Crystal record: Sr2PdAg3Zn4 (P-4m2)

The starting structure is a calculated one from the Alexandria database (agm004530055).

Method
r2SCAN: meta-GGA DFT (our DFT code), gave the structure
PBEsol: plane-wave DFT (our DFT code), relaxed for itself
PET-OMAD-S: machine-learned potential, relaxed for itself
HSE06: hybrid DFT (our DFT code), relaxed for itself

Computing times, on virtual CPUs of a shared AMD EPYC server
Method | k-points | One run
r2SCAN (our DFT code) | 7×7×3 | 75 s on 1 CPU
r2SCAN (VASP) | 7×7×3 | not given
PBEsol (our DFT code) | 7×7×3 | 40 s on 1 CPU
r2SCAN+SOC (our DFT code) | 7×7×3 | 84 s on 2 CPUs
TM (VASP) | 7×7×3 | not given
HSE06 (our DFT code) | 7×7×3 | 60 s on 6 CPUs
PET-OMAD-S | n/a | under 1 s on 1 CPU
One run is the wall time to compute the 10-atom cell from scratch, at fixed geometry with those k-points, plus any analysis of its bands, orbitals and charges, which differs between methods.

HSE06 tends to make a metal's bands too wide and its moments too large, so a GGA is often nearer to measurement. The density of states is a broadened average over interpolated bands, and can be 20% or more from the value at the Fermi level itself. The k-mesh alone can make changes of about 3% in the density of states, so its trend here is hardly resolved.

Structure
The crystal is tetragonal (P-4m2). Its primitive cell in POSCAR format:
Sr2PdAg3Zn4
1.0
4.5572 0 0
0 4.5572 0
0 0 10.2077
Zn Sr Pd Ag
4 2 1 3
Direct
0.5 0.5 0.5
0 0 0.5
0 0.5 0.8829
0.5 0 0.1171
0 0.5 0.2419
0.5 0 0.7581
0 0 0
0.5 0.5 0
0 0.5 0.6283
0.5 0 0.3717

Properties
Property | Method and value
Formation energy (eV/atom) | r2SCAN gives −0.288, PBEsol gives −0.262, PET-OMAD-S gives −0.266, HSE06 gives −0.287
Bulk modulus (GPa) | PBEsol gives 66, PET-OMAD-S gives 62, HSE06 gives 54
Density of states within 0.4 eV of E_F (states/eV per atom) | r2SCAN gives 0.45, PBEsol gives 0.47, HSE06 gives 0.41

Stability
At 0 K, PBEsol finds no imaginary vibration at the zone centre.